Relaxed structures: MgCd4Hg3S8

One point defect at a time was put into MgCd4Hg3S8: Cd vacancy (site 2 of 4); Cd vacancy (site 4 of 4); Hg-on-Cd antisite (site 4 of 4). The perfect cell has 48 atoms. Its lattice was held, and the atoms relaxed.

A neutral Cd vacancy (site 2 of 4) in MgCd4Hg3S8 (P3m1), 48-atom cell, spin-polarized, relaxed in r2SCAN:
{"group": "P31m", "cell": {"a": 7.203, "c": 27.033}, "sites": [["Cd", "1a", 0, 0, 0.2509], ["Cd", "2b", "1/3", "2/3", 0.2521], ["Cd", "2b", "1/3", "2/3", 0.5017], ["Cd", "3c", 0, 0.666, 0.1255], ["Cd", "3c", 0, 0.6734, 0.3781], ["Hg", "1a", 0, 0, 0.7523], ["Hg", "1a", 0, 0, 0.9969], ["Hg", "2b", "1/3", "2/3", 0.7493], ["Hg", "2b", "1/3", "2/3", 0.9969], ["Hg", "3c", 0, 0.6714, 0.6187], ["Mg", "3c", 0, 0.6663, 0.8763], ["S", "1a", 0, 0, 0.1561], ["S", "1a", 0, 0, 0.4101], ["S", "1a", 0, 0, 0.658], ["S", "1a", 0, 0, 0.9014], ["S", "2b", "1/3", "2/3", 0.1569], ["S", "2b", "1/3", "2/3", 0.4064], ["S", "2b", "1/3", "2/3", 0.6556], ["S", "2b", "1/3", "2/3", 0.9016], ["S", "3c", 0, 0.6648, 0.7848], ["S", "3c", 0, 0.6666, 0.0305], ["S", "3c", 0, 0.6678, 0.2825], ["S", "3c", 0, 0.6779, 0.5275]]}

A neutral Cd vacancy (site 2 of 4) in MgCd4Hg3S8 (P3m1), 48-atom cell, spin-polarized, relaxed in PBEsol (doubtful):
{"group": "P31m", "cell": {"a": 7.147, "c": 26.781}, "sites": [["Cd", "1a", 0, 0, 0.2512], ["Cd", "2b", "1/3", "2/3", 0.252], ["Cd", "2b", "1/3", "2/3", 0.5011], ["Cd", "3c", 0, 0.6662, 0.1258], ["Cd", "3c", 0, 0.6801, 0.378], ["Hg", "1a", 0, 0, 0.7507], ["Hg", "1a", 0, 0, 0.9976], ["Hg", "2b", "1/3", "2/3", 0.7499], ["Hg", "2b", "1/3", "2/3", 0.9975], ["Hg", "3c", 0, 0.6679, 0.6185], ["Mg", "3c", 0, 0.6666, 0.8764], ["S", "1a", 0, 0, 0.1561], ["S", "1a", 0, 0, 0.4135], ["S", "1a", 0, 0, 0.6568], ["S", "1a", 0, 0, 0.9022], ["S", "2b", "1/3", "2/3", 0.1567], ["S", "2b", "1/3", "2/3", 0.4056], ["S", "2b", "1/3", "2/3", 0.6559], ["S", "2b", "1/3", "2/3", 0.9022], ["S", "3c", 0, 0.6662, 0.7841], ["S", "3c", 0, 0.6666, 0.0306], ["S", "3c", 0, 0.6674, 0.2822], ["S", "3c", 0, 0.6778, 0.5273]]}

A neutral Cd vacancy (site 4 of 4) in MgCd4Hg3S8 (P3m1), 48-atom cell, spin-polarized, relaxed in r2SCAN:
{"group": "P31m", "cell": {"a": 7.203, "c": 27.033}, "sites": [["Cd", "1a", 0, 0, 0.4983], ["Cd", "2b", "1/3", "2/3", 0.2487], ["Cd", "2b", "1/3", "2/3", 0.4977], ["Cd", "3c", 0, 0.668, 0.3708], ["Cd", "3c", 0, 0.6799, 0.1274], ["Hg", "1a", 0, 0, 0.7534], ["Hg", "1a", 0, 0, 0.9978], ["Hg", "2b", "1/3", "2/3", 0.7534], ["Hg", "2b", "1/3", "2/3", 0.9988], ["Hg", "3c", 0, 0.6665, 0.6245], ["Mg", "3c", 0, 0.6662, 0.8781], ["S", "1a", 0, 0, 0.1611], ["S", "1a", 0, 0, 0.4049], ["S", "1a", 0, 0, 0.6585], ["S", "1a", 0, 0, 0.902], ["S", "2b", "1/3", "2/3", 0.1535], ["S", "2b", "1/3", "2/3", 0.4042], ["S", "2b", "1/3", "2/3", 0.6585], ["S", "2b", "1/3", "2/3", 0.9025], ["S", "3c", 0, 0.6662, 0.5303], ["S", "3c", 0, 0.6666, 0.7863], ["S", "3c", 0, 0.6674, 0.0306], ["S", "3c", 0, 0.6688, 0.2782]]}

A neutral Cd vacancy (site 4 of 4) in MgCd4Hg3S8 (P3m1), 48-atom cell, spin-polarized, relaxed in PBEsol:
{"group": "P31m", "cell": {"a": 7.147, "c": 26.781}, "sites": [["Cd", "1a", 0, 0, 0.4972], ["Cd", "2b", "1/3", "2/3", 0.2515], ["Cd", "2b", "1/3", "2/3", 0.4967], ["Cd", "3c", 0, 0.6679, 0.3692], ["Cd", "3c", 0, 0.6776, 0.1286], ["Hg", "1a", 0, 0, 0.753], ["Hg", "1a", 0, 0, 0.999], ["Hg", "2b", "1/3", "2/3", 0.753], ["Hg", "2b", "1/3", "2/3", 0.9998], ["Hg", "3c", 0, 0.6666, 0.6239], ["Mg", "3c", 0, 0.6663, 0.8784], ["S", "1a", 0, 0, 0.1613], ["S", "1a", 0, 0, 0.404], ["S", "1a", 0, 0, 0.658], ["S", "1a", 0, 0, 0.9031], ["S", "2b", "1/3", "2/3", 0.1548], ["S", "2b", "1/3", "2/3", 0.4032], ["S", "2b", "1/3", "2/3", 0.658], ["S", "2b", "1/3", "2/3", 0.9036], ["S", "3c", 0, 0.6663, 0.5297], ["S", "3c", 0, 0.6666, 0.7857], ["S", "3c", 0, 0.6674, 0.0316], ["S", "3c", 0, 0.676, 0.2768]]}

A neutral Hg-on-Cd antisite (site 4 of 4) in MgCd4Hg3S8 (P3m1), 48-atom cell, relaxed in r2SCAN:
{"group": "P31m", "cell": {"a": 7.203, "c": 27.033}, "sites": [["Cd", "1a", 0, 0, 0.5001], ["Cd", "2b", "1/3", "2/3", 0.249], ["Cd", "2b", "1/3", "2/3", 0.5002], ["Cd", "3c", 0, 0.6658, 0.1238], ["Cd", "3c", 0, 0.6668, 0.3749], ["Hg", "1a", 0, 0, 0.2489], ["Hg", "1a", 0, 0, 0.753], ["Hg", "1a", 0, 0, 0.9965], ["Hg", "2b", "1/3", "2/3", 0.7531], ["Hg", "2b", "1/3", "2/3", 0.9962], ["Hg", "3c", 0, 0.6666, 0.6258], ["Mg", "3c", 0, 0.6668, 0.8767], ["S", "1a", 0, 0, 0.1538], ["S", "1a", 0, 0, 0.4057], ["S", "1a", 0, 0, 0.6582], ["S", "1a", 0, 0, 0.9015], ["S", "2b", "1/3", "2/3", 0.1548], ["S", "2b", "1/3", "2/3", 0.4058], ["S", "2b", "1/3", "2/3", 0.6583], ["S", "2b", "1/3", "2/3", 0.9013], ["S", "3c", 0, 0.6644, 0.2806], ["S", "3c", 0, 0.6664, 0.0294], ["S", "3c", 0, 0.6667, 0.5308], ["S", "3c", 0, 0.6667, 0.7857]]}

A neutral Hg-on-Cd antisite (site 4 of 4) in MgCd4Hg3S8 (P3m1), 48-atom cell, relaxed in PBEsol:
{"group": "P31m", "cell": {"a": 7.147, "c": 26.781}, "sites": [["Cd", "1a", 0, 0, 0.4999], ["Cd", "2b", "1/3", "2/3", 0.2492], ["Cd", "2b", "1/3", "2/3", 0.5], ["Cd", "3c", 0, 0.6659, 0.1241], ["Cd", "3c", 0, 0.6667, 0.3749], ["Hg", "1a", 0, 0, 0.2492], ["Hg", "1a", 0, 0, 0.7529], ["Hg", "1a", 0, 0, 0.9969], ["Hg", "2b", "1/3", "2/3", 0.7529], ["Hg", "2b", "1/3", "2/3", 0.9967], ["Hg", "3c", 0, 0.6667, 0.6257], ["Mg", "3c", 0, 0.6668, 0.8768], ["S", "1a", 0, 0, 0.154], ["S", "1a", 0, 0, 0.4055], ["S", "1a", 0, 0, 0.658], ["S", "1a", 0, 0, 0.902], ["S", "2b", "1/3", "2/3", 0.1549], ["S", "2b", "1/3", "2/3", 0.4056], ["S", "2b", "1/3", "2/3", 0.658], ["S", "2b", "1/3", "2/3", 0.9018], ["S", "3c", 0, 0.6645, 0.2805], ["S", "3c", 0, 0.6664, 0.0296], ["S", "3c", 0, 0.6667, 0.785], ["S", "3c", 0, 0.6667, 0.5306]]}
